Relaxed structures: AlB4N5

In AlB4N5, one N atom in 25 (next to 3 B) was replaced by C, P or As. All runs used one cell of 50 atoms, in which the atoms and the lattice relaxed.

AlB4N5 (Imm2), relaxed in r2SCAN+D4:
{"group": "Imm2", "cell": {"a": 2.65, "b": 13.37, "c": 3.76}, "sites": [["Al", "2b", 0, 0.5, 0.0015], ["B", "4d", 0, 0.1066, 0.0023], ["B", "4d", 0, 0.2958, 0.9903], ["N", "2a", 0, 0, 0.8174], ["N", "4d", 0, 0.2, 0.7384], ["N", "4d", 0, 0.3859, 0.7345]]}

C substituting for N (next to 3 B) in AlB4N5 (Imm2), 1 in 25, spin-polarized, relaxed in HSE06:
50
Lattice="5.3075 0.0068 -3.763 2.6542 -0.0126 7.5266 -3.9813 -6.6788 -1.8704" pbc="T T T"
Al 1.326 -6.67 -5.627
B 2.652 -5.254 -3.74
B 2.654 -2.727 -3.733
N 1.324 -5.152 -2.873
N 3.99 -2.677 -2.839
N 3.982 -0.005 -2.565
Al -1.339 -6.673 -1.872
B 1.319 -3.952 -1.904
B 3.986 -3.951 -1.904
B 1.335 -1.431 -1.864
B 3.983 -1.43 -1.86
N -0.005 -4.004 -0.977
N 2.653 -4.007 -0.976
N 0.028 -1.521 -0.997
N 2.658 -1.527 -0.996
N 5.303 -1.526 -0.992
N -0.019 -6.656 -0.687
N 2.672 -6.655 -0.687
B 2.659 -5.251 0.009
B -0.008 -5.249 0.009
B 0 -2.727 -0.03
B 2.649 -2.73 -0.033
Al 5.308 0 0.017
N -1.327 -5.152 0.888
N 1.327 -5.155 0.881
N 3.983 -5.156 0.887
N 1.323 -2.676 0.901
N 3.975 -2.679 0.895
N 1.322 -0.002 1.201
Al -1.319 -6.683 1.886
Al 1.331 -6.664 1.905
B 1.327 -3.955 1.852
B 3.982 -3.952 1.851
B 1.315 -1.431 1.897
B 3.941 -1.398 1.892
C 5.308 -1.613 2.709
N 0.003 -4.018 2.787
N 2.656 -4.016 2.782
N 5.307 -4.019 2.779
N 2.625 -1.532 2.76
B 0 -2.735 3.734
B 2.656 -2.735 3.729
B 0.003 -5.26 3.779
B 2.655 -5.261 3.782
N 1.326 -5.16 4.646
N 1.332 -2.685 4.659
N 3.975 -2.693 4.684
N 3.985 -0.019 4.957
B 1.327 -3.957 5.615
B 1.368 -1.401 5.657

C substituting for N (next to 3 B) in AlB4N5 (Imm2), 1 in 25, spin-polarized, relaxed in PBEsol:
50
Lattice="5.3176 0.0066 -3.7726 2.6592 -0.0122 7.5458 -3.989 -6.6992 -1.8755" pbc="T T T"
Al 5.316 0.007 -3.768
B 2.657 -5.271 -3.748
B 2.66 -2.73 -3.748
N 1.327 -5.164 -2.882
N 3.998 -2.685 -2.848
N 3.99 -0.005 -2.562
Al -1.342 -6.694 -1.88
B 1.32 -3.962 -1.909
B 3.993 -3.961 -1.909
B 1.337 -1.434 -1.869
B 3.991 -1.434 -1.865
N -0.005 -4.016 -0.981
N 2.658 -4.019 -0.981
N 0.027 -1.53 -1.002
N 2.663 -1.537 -1
N 5.313 -1.536 -0.996
N -0.019 -6.675 -0.685
N 2.678 -6.675 -0.685
B -0.007 -5.265 0.008
B 2.663 -5.267 0.007
B -0.001 -2.736 -0.029
B 2.653 -2.738 -0.032
Al 5.318 0 0.014
N -1.329 -5.163 0.888
N 1.329 -5.166 0.881
N 3.99 -5.168 0.888
N 1.326 -2.685 0.902
N 3.984 -2.691 0.896
N 1.324 -0.003 1.21
Al -1.319 -6.704 1.887
Al 1.334 -6.693 1.903
B 1.33 -3.967 1.858
B 3.991 -3.963 1.856
B 1.317 -1.436 1.902
B 3.955 -1.398 1.902
C 5.318 -1.613 2.719
N 0.003 -4.032 2.792
N 2.661 -4.029 2.789
N 5.318 -4.034 2.782
N 2.63 -1.542 2.765
B 0 -2.745 3.746
B 2.663 -2.743 3.739
B 0.003 -5.276 3.788
B 2.66 -5.277 3.791
N 1.329 -5.171 4.656
N 1.333 -2.695 4.67
N 3.982 -2.7 4.694
N 3.992 -0.018 4.977
B 1.329 -3.968 5.63
B 1.364 -1.4 5.677

C substituting for N (next to 3 B) in AlB4N5 (Imm2), 1 in 25, spin-polarized, relaxed in r2SCAN:
50
Lattice="5.3295 0.0062 -3.7773 2.665 -0.0118 7.555 -3.9976 -6.6981 -1.8782" pbc="T T T"
Al 1.332 -6.691 -5.646
B 2.663 -5.272 -3.754
B 2.665 -2.728 -3.751
N 1.329 -5.171 -2.883
N 4.006 -2.685 -2.849
N 3.999 -0.006 -2.579
Al -1.344 -6.693 -1.877
B 1.324 -3.965 -1.914
B 4.002 -3.965 -1.914
B 1.339 -1.433 -1.871
B 4 -1.433 -1.867
N -0.005 -4.015 -0.98
N 2.664 -4.018 -0.979
N 0.027 -1.521 -0.999
N 2.669 -1.528 -0.998
N 5.325 -1.527 -0.994
N -0.018 -6.674 -0.696
N 2.682 -6.674 -0.697
B -0.008 -5.267 0.008
B 2.67 -5.269 0.007
B 0.001 -2.733 -0.032
B 2.66 -2.735 -0.035
Al 5.329 0 0.018
N -1.332 -5.171 0.892
N 1.332 -5.175 0.886
N 4 -5.176 0.892
N 1.329 -2.684 0.906
N 3.992 -2.689 0.899
N 1.328 -0.002 1.2
Al -1.324 -6.702 1.895
Al 1.337 -6.686 1.914
B 1.333 -3.969 1.856
B 3.999 -3.966 1.855
B 1.322 -1.433 1.905
B 3.963 -1.397 1.903
C 5.33 -1.608 2.722
N 0.003 -4.03 2.798
N 2.667 -4.027 2.794
N 5.329 -4.032 2.788
N 2.637 -1.532 2.772
B 0 -2.741 3.746
B 2.667 -2.74 3.741
B 0.003 -5.277 3.793
B 2.666 -5.277 3.795
N 1.332 -5.179 4.665
N 1.337 -2.694 4.677
N 3.991 -2.699 4.703
N 4.001 -0.018 4.97
B 1.332 -3.97 5.634
B 1.368 -1.4 5.683

C substituting for N (next to 3 B) in AlB4N5 (Imm2), 1 in 25, spin-polarized, relaxed in r2SCAN+D4:
50
Lattice="5.3184 0.0064 -3.7687 2.6595 -0.012 7.5377 -3.9893 -6.6877 -1.8737" pbc="T T T"
Al 1.329 -6.68 -5.634
B 2.657 -5.264 -3.745
B 2.66 -2.725 -3.743
N 1.326 -5.163 -2.876
N 3.998 -2.681 -2.843
N 3.99 -0.005 -2.573
Al -1.341 -6.683 -1.873
B 1.321 -3.958 -1.909
B 3.994 -3.958 -1.909
B 1.337 -1.431 -1.867
B 3.991 -1.43 -1.863
N -0.005 -4.009 -0.977
N 2.659 -4.012 -0.977
N 0.027 -1.519 -0.997
N 2.663 -1.526 -0.996
N 5.314 -1.525 -0.992
N -0.018 -6.664 -0.694
N 2.677 -6.664 -0.694
B -0.008 -5.259 0.008
B 2.665 -5.261 0.007
B 0 -2.729 -0.031
B 2.655 -2.731 -0.034
Al 5.318 0 0.017
N -1.329 -5.163 0.891
N 1.33 -5.166 0.884
N 3.991 -5.167 0.89
N 1.326 -2.68 0.904
N 3.984 -2.685 0.897
N 1.325 -0.002 1.198
Al -1.321 -6.692 1.89
Al 1.334 -6.676 1.907
B 1.33 -3.962 1.853
B 3.991 -3.959 1.852
B 1.319 -1.431 1.9
B 3.955 -1.395 1.899
C 5.318 -1.607 2.716
N 0.003 -4.024 2.791
N 2.661 -4.021 2.788
N 5.318 -4.026 2.782
N 2.631 -1.53 2.766
B 0 -2.737 3.739
B 2.662 -2.736 3.733
B 0.003 -5.269 3.784
B 2.66 -5.269 3.787
N 1.329 -5.171 4.654
N 1.334 -2.69 4.666
N 3.983 -2.696 4.692
N 3.993 -0.018 4.959
B 1.329 -3.964 5.622
B 1.365 -1.398 5.67
